Relaxed structures: MnNi3Se4

In MnNi3Se4, a fraction x of the Se atoms was replaced by Te. Every composition used one cell of 8 atoms with 4 of these sites, and the atoms and the lattice relaxed.

MnNi3TeSe3 (R3m), relaxed in r2SCAN (VASP):
{"group": "R3m", "cell": {"a": 7.675, "c": 9.282}, "sites": [["Mn", "3a", 0, 0, 0.5022], ["Ni", "9b", 0.1709, 0.3418, 0.337], ["Se", "9b", 0.0095, 0.5047, 0.2506], ["Te", "3a", 0, 0, 0.235]]}

MnNi3Te2Se2 (Cmm2), relaxed in r2SCAN (VASP):
{"group": "Cmm2", "cell": {"a": 7.719, "b": 7.797, "c": 5.488}, "sites": [["Mn", "2b", 0, 0.5, 0.4952], ["Ni", "2b", 0, 0.5, 0.0115], ["Ni", "4c", 0.25, 0.25, 0.4835], ["Se", "4e", 0, 0.2607, 0.2563], ["Te", "4d", 0.2385, 0, 0.7569]]}

MnNi3Te3Se (R3m), relaxed in r2SCAN (VASP):
{"group": "R3m", "cell": {"a": 7.861, "c": 9.692}, "sites": [["Mn", "3a", 0, 0, 0.5026], ["Ni", "9b", 0.1716, 0.3433, 0.3367], ["Se", "3a", 0, 0, 0.7378], ["Te", "9b", 0.009, 0.5045, 0.7498]]}

MnNi3Te4 (P-43m), spin-polarized, not the ground state, relaxed in r2SCAN (VASP):
{"group": "P-43m", "cell": {"a": 5.652}, "sites": [["Mn", "1b", 0.5, 0.5, 0.5], ["Ni", "3c", 0, 0.5, 0.5], ["Te", "4e", 0.2333, 0.2333, 0.2333]]}
